Relaxed structures: Sc5In3N8

One point defect at a time was put into Sc5In3N8: Sc vacancy (site 1 of 2); Sc vacancy (site 2 of 2). The perfect cell has 32 atoms. Its lattice was held, and the atoms relaxed.

Sc5In3N8 (Pmmm), relaxed in r2SCAN:
{"group": "Pmmm", "cell": {"a": 3.225, "b": 6.43, "c": 9.164}, "sites": [["In", "1b", 0.5, 0, 0], ["In", "1f", 0.5, 0.5, 0], ["In", "1h", 0.5, 0.5, 0.5], ["N", "2m", 0, 0.2485, 0], ["N", "2n", 0, 0.2411, 0.5], ["N", "2s", 0.5, 0, 0.2572], ["N", "2t", 0.5, 0.5, 0.2504], ["Sc", "1d", 0.5, 0, 0.5], ["Sc", "4u", 0, 0.2492, 0.252]]}

A neutral Sc vacancy (site 1 of 2) in Sc5In3N8 (Pmmm), 32-atom cell, relaxed in r2SCAN:
31
Lattice="6.4491 0 0 3.2245 -6.4302 0 -3.2245 0 -9.1635" pbc="T T T"
N 0 -4.843 -9.155
N 3.225 -4.822 -9.154
N 3.225 -1.59 -8.981
N 1.616 -3.224 -6.865
N 4.833 -3.224 -6.865
Sc 0 -1.596 -6.877
N 1.612 -6.419 -6.806
N 4.837 -6.419 -6.806
Sc 3.225 -4.829 -6.843
Sc 6.449 -4.833 -6.844
Sc 3.225 -1.612 -6.825
N 0 -1.538 -4.745
N 3.225 -4.908 -4.578
N 6.449 -4.851 -4.592
In 1.579 -3.176 -4.525
In 4.871 -3.176 -4.525
N 3.225 -1.549 -4.547
Sc -1.579 -0.031 -4.546
Sc 1.579 -0.031 -4.546
N 4.971 -6.331 -2.361
N 7.927 -6.331 -2.361
Sc 3.225 -4.944 -2.305
Sc 6.449 -4.726 -2.324
N 1.751 -3.329 -2.291
N 4.698 -3.329 -2.291
Sc 3.225 -1.606 -2.307
In 4.871 -3.185 -0.053
In 8.027 -3.185 -0.053
In 1.585 -0.024 -0.07
In 4.864 -0.024 -0.07
N 3.225 -1.597 -0.027

A neutral Sc vacancy (site 1 of 2) in Sc5In3N8 (Pmmm), 32-atom cell, relaxed in PBEsol:
31
Lattice="6.4182 0 0 3.2091 -6.3962 0 -3.2091 0 -9.1268" pbc="T T T"
N 0 -4.814 -9.117
N 3.209 -4.8 -9.116
N 3.209 -1.577 -8.941
N 1.604 -6.385 -6.77
N 4.814 -6.385 -6.77
Sc 3.209 -4.803 -6.812
Sc 6.418 -4.808 -6.813
N 1.609 -3.207 -6.837
N 4.809 -3.207 -6.837
Sc 0 -1.587 -6.849
Sc 3.209 -1.605 -6.791
N 0 -1.522 -4.725
N 3.209 -4.889 -4.559
N 6.418 -4.838 -4.575
In 1.571 -3.159 -4.508
In 4.847 -3.159 -4.508
N 3.209 -1.53 -4.528
Sc -1.573 -0.03 -4.531
Sc 1.573 -0.03 -4.531
N 4.949 -6.298 -2.361
N 7.887 -6.298 -2.361
Sc 3.209 -4.922 -2.298
Sc 6.418 -4.702 -2.319
N 1.746 -3.314 -2.283
N 4.673 -3.314 -2.283
Sc 3.209 -1.598 -2.3
In 4.848 -3.168 -0.053
In 7.988 -3.168 -0.053
In 1.578 -0.021 -0.072
In 4.84 -0.021 -0.072
N 3.209 -1.586 -0.027

A neutral Sc vacancy (site 2 of 2) in Sc5In3N8 (Pmmm), 32-atom cell, relaxed in r2SCAN:
{"group": "Fmmm", "cell": {"a": 6.449, "b": 12.86, "c": 18.327}, "sites": [["In", "8c", 0, 0.25, 0.25], ["In", "8h", 0, 0.239, 0], ["In", "8i", 0, 0, 0.2519], ["N", "8i", 0, 0, 0.1286], ["N", "8i", 0, 0, 0.3786], ["N", "16k", 0.25, 0.1253, 0.25], ["N", "16m", 0, 0.2473, 0.1257], ["N", "16o", 0.2292, 0.1289, 0.5], ["Sc", "4b", 0, 0, 0.5], ["Sc", "32p", 0.2454, 0.1227, 0.1213]]}

A neutral Sc vacancy (site 2 of 2) in Sc5In3N8 (Pmmm), 32-atom cell, relaxed in PBEsol:
{"group": "Fmmm", "cell": {"a": 6.418, "b": 12.792, "c": 18.254}, "sites": [["In", "8c", 0, 0.25, 0.25], ["In", "8h", 0, 0.2387, 0], ["In", "8i", 0, 0, 0.2518], ["N", "8i", 0, 0, 0.1279], ["N", "8i", 0, 0, 0.379], ["N", "16k", 0.25, 0.1252, 0.25], ["N", "16m", 0, 0.2475, 0.1257], ["N", "16o", 0.2292, 0.1281, 0.5], ["Sc", "4b", 0, 0, 0.5], ["Sc", "32p", 0.2457, 0.1228, 0.1211]]}
